Relaxed structures: HfSSe

In HfSSe, one S atom in 12 was replaced by P or Cl. All runs used one cell of 36 atoms, in which the atoms and the lattice relaxed.

HfSSe (P-1), relaxed in r2SCAN+D3(BJ) (VASP):
{"group": "P-1", "cell": {"a": 6.378, "b": 7.092, "c": 7.093, "alpha": 62.49, "beta": 89.61, "gamma": 89.57}, "sites": [["Hf", "2i", 0.25, 0.8699, 0.13], ["Hf", "2i", 0.25, 0.3791, 0.621], ["S", "2i", 0.083, 0.5091, 0.2587], ["S", "2i", 0.4171, 0.7412, 0.491], ["Se", "2i", 0.0877, 0.9948, 0.7449], ["Se", "2i", 0.4123, 0.255, 0.0053]]}

HfSSe (P-1), relaxed in rev-vdW-DF2 (VASP):
{"group": "P-1", "cell": {"a": 6.365, "b": 7.059, "c": 7.06, "alpha": 62.65, "beta": 89.63, "gamma": 89.57}, "sites": [["Hf", "2i", 0.25, 0.8698, 0.1301], ["Hf", "2i", 0.25, 0.3789, 0.6213], ["S", "2i", 0.0829, 0.5068, 0.2561], ["S", "2i", 0.4173, 0.7437, 0.4933], ["Se", "2i", 0.0877, 0.9919, 0.7419], ["Se", "2i", 0.4122, 0.2578, 0.0084]]}

P substituting for S in HfSSe (P-1), 1 in 12, relaxed in r2SCAN+D3(BJ) (VASP):
36
Lattice="-5.9724 3.6952 -6.3453 6.0251 3.6689 -6.4106 0.0509 -7.35 -6.3697" pbc="T T T"
Hf 0.084 0.977 -17.539
Se -1.496 -0.902 -16.487
Se 1.647 0.936 -15.385
Hf 0.068 -0.958 -14.332
Hf 0.061 2.803 -14.349
Se 4.502 -2.759 -13.337
S -1.331 -2.747 -13.265
Se -1.522 0.926 -13.311
S -4.518 -0.896 -12.171
Se 1.646 -0.883 -12.211
S 1.458 2.774 -12.23
Hf 0.055 0.968 -11.151
Hf 0.036 4.573 -11.158
Hf 0.106 -2.789 -11.108
S -1.342 -4.601 -10.09
Se -1.516 -0.91 -10.122
S 4.628 -0.931 -10.118
S -1.372 2.763 -10.092
P 1.548 -2.747 -9.034
S -4.552 0.939 -9.002
Se 1.619 0.943 -9.019
S 1.437 4.609 -9.044
Hf 0.087 -4.522 -7.992
Hf 0.077 -0.992 -7.989
Hf 0.018 2.793 -7.956
S -1.369 -2.757 -6.89
Se -1.544 0.914 -6.93
S 4.615 0.912 -6.933
S 1.443 2.747 -5.866
Se 1.613 -0.918 -5.807
Se -4.406 2.779 -5.787
Hf 0.029 -2.79 -4.783
Hf 0.023 0.957 -4.796
Se -1.561 -0.917 -3.741
Se 1.592 0.904 -2.639
Hf 0.001 -0.944 -1.596

P substituting for S in HfSSe (P-1), 1 in 12, relaxed in rev-vdW-DF2 (VASP):
36
Lattice="-5.9406 3.6874 -6.3306 5.9939 3.6601 -6.3973 0.052 -7.3287 -6.353" pbc="T T T"
Hf 0.088 0.979 -17.498
Se -1.522 -0.893 -16.447
Se 1.676 0.936 -15.349
Hf 0.071 -0.953 -14.295
Hf 0.063 2.799 -14.315
Se 4.445 -2.746 -13.307
Se -1.548 0.926 -13.284
S -1.352 -2.736 -13.23
Se 1.675 -0.879 -12.18
S 1.481 2.768 -12.201
S -4.462 -0.89 -12.143
Hf 0.106 -2.778 -11.081
Hf 0.055 0.968 -11.124
Hf 0.037 4.566 -11.132
S -1.364 -4.587 -10.066
Se -1.545 -0.904 -10.099
S 4.575 -0.928 -10.095
S -1.394 2.759 -10.068
P 1.578 -2.738 -9.012
S -4.498 0.94 -8.983
Se 1.647 0.941 -8.998
S 1.46 4.598 -9.023
Hf 0.087 -4.51 -7.974
Hf 0.078 -0.988 -7.971
Hf 0.018 2.786 -7.937
S -1.392 -2.748 -6.873
Se -1.571 0.911 -6.916
S 4.562 0.912 -6.918
S 1.466 2.741 -5.853
Se 1.64 -0.915 -5.794
Se -4.346 2.773 -5.774
Hf 0.028 -2.78 -4.773
Hf 0.024 0.955 -4.787
Se -1.588 -0.912 -3.733
Se 1.62 0.903 -2.633
Hf 0.001 -0.94 -1.593

Cl substituting for S in HfSSe (P-1), 1 in 12, relaxed in r2SCAN+D3(BJ) (VASP):
36
Lattice="-6.0553 3.6726 -6.333 6.1124 3.6665 -6.3901 0.0342 -7.3329 -6.3579" pbc="T T T"
Hf 0.104 0.95 -17.469
Se -1.495 -0.918 -16.454
Se 1.686 0.926 -15.348
Hf 0.094 -0.926 -14.337
Hf 0.071 2.785 -14.309
Se 4.54 -2.78 -13.279
S -1.376 -2.748 -13.282
Se -1.52 0.916 -13.274
S -4.612 -0.912 -12.184
Se 1.637 -0.933 -12.157
S 1.484 2.741 -12.197
Hf -0.017 -2.773 -11.253
Hf 0.048 0.956 -11.136
Hf 0.067 4.55 -11.142
S -1.347 -4.555 -10.051
Se -1.522 -0.931 -10.08
S 4.722 -0.921 -10.093
S -1.365 2.759 -10.063
Cl 1.473 -2.747 -9.009
S -4.604 0.918 -8.999
Se 1.628 0.894 -8.98
S 1.487 4.59 -9.026
Hf 0.076 2.797 -7.987
Hf -0.04 -4.649 -7.879
Hf -0.045 -0.847 -7.886
S -1.375 -2.749 -6.904
S 4.701 0.915 -6.914
Se -1.571 0.954 -6.892
Se 1.603 -0.909 -5.827
Se -4.461 2.752 -5.783
S 1.443 2.776 -5.827
Hf 0.02 -2.778 -4.768
Hf 0.038 0.971 -4.736
Se -1.558 -0.912 -3.726
Se 1.598 0.939 -2.613
Hf 0.03 -0.991 -1.593

Cl substituting for S in HfSSe (P-1), 1 in 12, relaxed in rev-vdW-DF2 (VASP):
36
Lattice="-6.0256 3.6653 -6.3202 6.0815 3.6586 -6.3767 0.0343 -7.3135 -6.3425" pbc="T T T"
Hf 0.103 0.952 -17.431
Se -1.523 -0.912 -16.417
Se 1.713 0.927 -15.315
Hf 0.094 -0.922 -14.307
Hf 0.07 2.78 -14.278
S -1.397 -2.737 -13.255
Se 4.483 -2.773 -13.248
Se -1.547 0.917 -13.244
S -4.56 -0.908 -12.157
S 1.506 2.737 -12.172
Se 1.665 -0.927 -12.13
Hf -0.018 -2.762 -11.227
Hf 0.048 0.957 -11.113
Hf 0.066 4.542 -11.119
Se -1.55 -0.923 -10.059
S 4.67 -0.917 -10.07
S -1.371 -4.543 -10.029
S -1.388 2.755 -10.041
Cl 1.487 -2.739 -8.99
S -4.551 0.918 -8.98
Se 1.655 0.893 -8.961
S 1.51 4.581 -9.009
Hf 0.077 2.792 -7.971
Hf -0.04 -4.637 -7.86
Hf -0.045 -0.844 -7.869
S -1.399 -2.741 -6.887
S 4.647 0.914 -6.898
Se -1.597 0.955 -6.877
Se 1.63 -0.906 -5.814
Se -4.404 2.747 -5.771
S 1.464 2.77 -5.814
Hf 0.02 -2.768 -4.757
Hf 0.038 0.971 -4.726
Se -1.586 -0.908 -3.718
Se 1.625 0.935 -2.609
Hf 0.029 -0.99 -1.589
